Relaxed structures: NbTe3

In a sheet of NbTe3, one Nb atom in 8 was replaced by Zr or Ta. All runs used one cell of 32 atoms, in which the atoms and the in-plane lattice relaxed.

A sheet of NbTe3, relaxed in r2SCAN (VASP):
32
Lattice="-7.3461 8.6722 0 -7.3461 -8.6722 0 0 0 17.6967" pbc="T T F"
Te -9.183 -2.168 6.614
Te -5.51 -2.168 6.614
Te -1.837 -2.168 6.614
Te -5.51 6.504 6.614
Te -7.346 -8.121 7.435
Te -7.346 -4.887 7.435
Te -11.019 0.551 7.435
Te -7.346 0.551 7.435
Te -3.673 0.551 7.435
Te -11.019 3.785 7.435
Te -7.346 3.785 7.435
Te -3.673 3.785 7.435
Nb -11.019 -2.168 8.735
Nb -7.346 -2.168 8.735
Nb -3.673 -2.168 8.735
Nb -7.346 6.504 8.735
Nb -5.51 -6.504 8.962
Nb -9.183 2.168 8.962
Nb -5.51 2.168 8.962
Nb -1.837 2.168 8.962
Te -9.183 -3.785 10.262
Te -5.51 -3.785 10.262
Te -12.856 -0.551 10.262
Te -9.183 -0.551 10.262
Te -5.51 -0.551 10.262
Te -1.837 -0.551 10.262
Te -9.183 4.887 10.262
Te -5.51 4.887 10.262
Te -7.346 -6.504 11.083
Te -11.019 2.168 11.083
Te -7.346 2.168 11.083
Te -3.673 2.168 11.083

A sheet of NbTe3, relaxed in PBEsol (GPAW):
32
Lattice="-7.1512 8.5321 0 -7.1512 -8.5321 0 0 0 17.6967" pbc="T T F"
Te -8.939 -2.133 6.603
Te -5.363 -2.133 6.603
Te -1.788 -2.133 6.603
Te -5.363 6.399 6.603
Te -7.151 -8.014 7.439
Te -7.151 -4.785 7.439
Te -10.727 0.519 7.439
Te -7.151 0.519 7.439
Te -3.576 0.519 7.439
Te -10.727 3.748 7.439
Te -7.151 3.748 7.439
Te -3.576 3.748 7.439
Nb -10.727 -2.133 8.72
Nb -7.151 -2.133 8.72
Nb -3.576 -2.133 8.72
Nb -7.151 6.399 8.72
Nb -5.363 -6.399 8.976
Nb -8.939 2.133 8.976
Nb -5.363 2.133 8.976
Nb -1.788 2.133 8.976
Te -8.939 -3.748 10.258
Te -5.363 -3.748 10.258
Te -12.515 -0.519 10.258
Te -8.939 -0.519 10.258
Te -5.363 -0.519 10.258
Te -1.788 -0.519 10.258
Te -8.939 4.785 10.258
Te -5.363 4.785 10.258
Te -7.151 -6.399 11.094
Te -10.727 2.133 11.094
Te -7.151 2.133 11.094
Te -3.576 2.133 11.094

Zr substituting for Nb in a sheet of NbTe3, 1 in 8, relaxed in r2SCAN (VASP):
32
Lattice="-7.3953 8.6925 0 -7.3953 -8.6925 0 0 0 17.6967" pbc="T T F"
Te -9.244 -2.173 6.638
Te -1.849 -2.173 6.638
Te -5.546 -2.144 6.647
Te -5.546 6.49 6.647
Te -7.464 -8.17 7.376
Te -7.464 -4.869 7.376
Te -11.024 0.523 7.376
Te -7.377 0.546 7.443
Te -3.716 0.546 7.443
Te -11.024 3.823 7.376
Te -7.377 3.8 7.443
Te -3.716 3.8 7.443
Nb -11.095 -2.178 8.758
Nb -7.393 -2.168 8.758
Nb -3.7 -2.168 8.758
Nb -7.393 6.514 8.758
Nb -9.227 2.173 8.948
Nb -5.546 2.173 8.93
Nb -1.866 2.173 8.948
Zr -5.546 -6.519 8.958
Te -9.248 -3.807 10.249
Te -9.24 -0.539 10.249
Te -1.853 -0.539 10.249
Te -9.24 4.885 10.249
Te -5.546 -3.724 10.312
Te -12.942 -0.622 10.312
Te -5.546 -0.543 10.271
Te -5.546 4.889 10.271
Te -7.462 -6.519 11.099
Te -11.026 2.173 11.099
Te -7.369 2.173 11.06
Te -3.724 2.173 11.06

Zr substituting for Nb in a sheet of NbTe3, 1 in 8, relaxed in PBEsol (GPAW):
32
Lattice="-7.197 8.5535 0 -7.197 -8.5535 0 0 0 17.6967" pbc="T T F"
Te -8.996 -2.138 6.625
Te -5.398 -2.129 6.633
Te -1.799 -2.138 6.625
Te -5.398 6.406 6.633
Te -7.252 -8.053 7.395
Te -7.252 -4.777 7.395
Te -10.741 0.5 7.395
Te -7.187 0.512 7.44
Te -3.608 0.512 7.44
Te -10.741 3.777 7.395
Te -7.187 3.765 7.44
Te -3.608 3.765 7.44
Nb -10.799 -2.137 8.736
Nb -7.193 -2.14 8.736
Nb -3.602 -2.14 8.736
Nb -7.193 6.417 8.736
Nb -5.398 2.138 8.934
Zr -5.398 -6.415 8.977
Nb -8.979 2.138 8.964
Nb -1.816 2.138 8.964
Te -9.002 -3.767 10.248
Te -8.99 -0.51 10.248
Te -1.805 -0.51 10.248
Te -8.99 4.787 10.248
Te -5.398 -3.686 10.323
Te -12.595 -0.59 10.323
Te -5.398 -0.505 10.253
Te -5.398 4.782 10.253
Te -7.261 -6.415 11.116
Te -10.732 2.138 11.116
Te -7.17 2.138 11.066
Te -3.626 2.138 11.066

Ta substituting for Nb in a sheet of NbTe3, 1 in 8, relaxed in r2SCAN (VASP):
32
Lattice="-7.3517 8.6759 0 -7.3517 -8.6759 0 0 0 17.6967" pbc="T T F"
Te -12.865 -2.166 6.619
Te -9.19 -2.169 6.617
Te -5.514 -2.172 6.619
Te -1.838 -2.169 6.617
Te -7.349 -8.117 7.436
Te -7.349 -4.896 7.436
Te -11.03 0.559 7.436
Te -7.352 0.551 7.433
Te -3.676 0.551 7.433
Te -11.03 3.779 7.436
Te -7.352 3.787 7.433
Te -3.676 3.787 7.433
Nb -11.027 -2.169 8.738
Nb -7.352 -2.169 8.738
Nb -3.675 -2.169 8.738
Nb -7.352 6.507 8.738
Ta -5.514 -6.507 8.962
Nb -9.185 2.169 8.962
Nb -5.514 2.169 8.958
Nb -1.842 2.169 8.962
Te -9.191 -3.786 10.261
Te -5.514 -3.781 10.263
Te -12.865 -0.557 10.263
Te -9.188 -0.552 10.261
Te -1.84 -0.552 10.261
Te -5.514 -0.55 10.261
Te -9.188 4.89 10.261
Te -5.514 4.888 10.261
Te -7.349 -6.507 11.075
Te -11.03 2.169 11.075
Te -7.348 2.169 11.08
Te -3.679 2.169 11.08

Ta substituting for Nb in a sheet of NbTe3, 1 in 8, relaxed in PBEsol (GPAW):
32
Lattice="-7.1548 8.5343 0 -7.1548 -8.5343 0 0 0 17.6967" pbc="T T F"
Te -8.944 -2.134 6.602
Te -5.366 -2.132 6.604
Te -1.789 -2.134 6.602
Te -5.366 6.4 6.604
Te -7.156 -8.013 7.442
Te -7.156 -4.788 7.442
Te -10.731 0.521 7.442
Te -7.155 0.517 7.438
Te -3.578 0.517 7.438
Te -10.731 3.746 7.442
Te -7.155 3.75 7.438
Te -3.578 3.75 7.438
Nb -10.732 -2.133 8.72
Nb -7.155 -2.135 8.72
Nb -3.577 -2.135 8.72
Nb -7.155 6.402 8.72
Ta -5.366 -6.401 8.976
Nb -8.939 2.134 8.976
Nb -5.366 2.134 8.972
Nb -1.793 2.134 8.976
Te -8.945 -3.748 10.257
Te -5.366 -3.742 10.263
Te -12.521 -0.525 10.263
Te -8.942 -0.519 10.257
Te -5.366 -0.517 10.255
Te -1.791 -0.519 10.257
Te -8.942 4.786 10.257
Te -5.366 4.784 10.255
Te -7.157 -6.401 11.093
Te -10.73 2.134 11.093
Te -7.151 2.134 11.092
Te -3.581 2.134 11.092
